Trigonal CaS2C2O6Br6 from first principles

This crystal was built from CaS2C2O6F6 (R-3) by replacing F by Br.

We optimised the atoms and lattice with plane-wave rev-vdW-DF2 in VASP, keeping the symmetry. We then ran the hybrid HSE06+D3(BJ) (VASP) on the result.

Computing times, on virtual CPUs of a shared Intel Xeon server
Method | k-points | One run
rev-vdW-DF2 (VASP) | 4×4×4 | not given
r2SCAN+D3(BJ) (GPAW) | 4×4×4 | 30 min on 8 CPUs
LC-ωPBE (VASP) | 2×2×2 | not given
HSE06+D3(BJ) (VASP) | 2×2×2 | not given
HSE06+BSE (VASP) | 4×4×4 | not given
One run is the wall time to compute the 17-atom cell from scratch, at fixed geometry with those k-points, plus any analysis of its bands, orbitals and charges, which differs between methods. The time of a method with +BSE in its name includes its semilocal bands and screening, but not the run whose gap it borrows.

The formation energy's elemental references include the Br2 molecule, diamond-cubic C and the S8 molecule.

The crystal is trigonal (R-3). Its primitive cell in extended XYZ format, in Å:
17
Lattice="-2.9584 -5.1241 0 -5.9169 0 0 2.9584 1.708 -11.3371" pbc="T T T"
C -5.917 -3.416 -3.359
C 0 0 -7.978
O 0.997 1.008 -10.206
O -6.914 -4.424 -1.132
O -1.371 0.36 -10.206
O -4.546 -3.776 -1.132
O 0.374 -1.367 -10.206
O -6.291 -2.049 -1.132
Br -2.129 0.054 -3.967
Br -3.788 -3.47 -7.37
Br -4.899 -1.87 -3.967
Br -1.018 -1.546 -7.37
Br -1.848 -3.308 -3.967
Br -4.069 -0.108 -7.37
S -5.917 -3.416 -1.494
S 0 0 -9.843
Ca 0 0 0

Property | Method and value
Band gap (eV) | rev-vdW-DF2 gives 3.15, HSE06+D3(BJ) gives 4.50
Formation energy (eV/atom) | rev-vdW-DF2 gives −1.021
Volume per atom (Å³) | rev-vdW-DF2 gives 20.22

In rev-vdW-DF2 the gap is direct; the valence edge is mainly Br p; the conduction edge is mainly Br p and C s. LC-ωPBE typically makes a semiconductor's gap 4.5 eV too wide. The hybrid LC-ωPBE in the program VASP disagrees on the band gap, giving 10.48 eV. Excitons were added by the Bethe-Salpeter equation (HSE06+BSE, in VASP), on PBEsol bands moved rigidly to the gap of HSE06+D3(BJ). In tests, such excitons' binding energies lay up to 35% above those of published calculations. The ions are held still. In a polar crystal their screening weakens the real binding, at times severalfold if it is well under 1 eV. The equation's k-mesh and limited bands can put its refractive index 5% off, or 10% near the absorption edge. HSE06's gap is often 1 to 3 eV too narrow in a wide-gap crystal, and about 1 eV in a thin film, which puts the excitons too low by as much, and an index up to 15% too high. In HSE06+BSE, the lowest direct exciton's binding energy is 1.44 eV, the lowest bright exciton's energy is 3.55 eV and the mean refractive index at 589 nm is 2.00. The binding energy counts from the smallest direct gap, and that exciton is dark or weak.

At 0 K, the machine-learned potential SevenNet-0+D3(BJ) finds no imaginary vibration in a supercell of 68 atoms.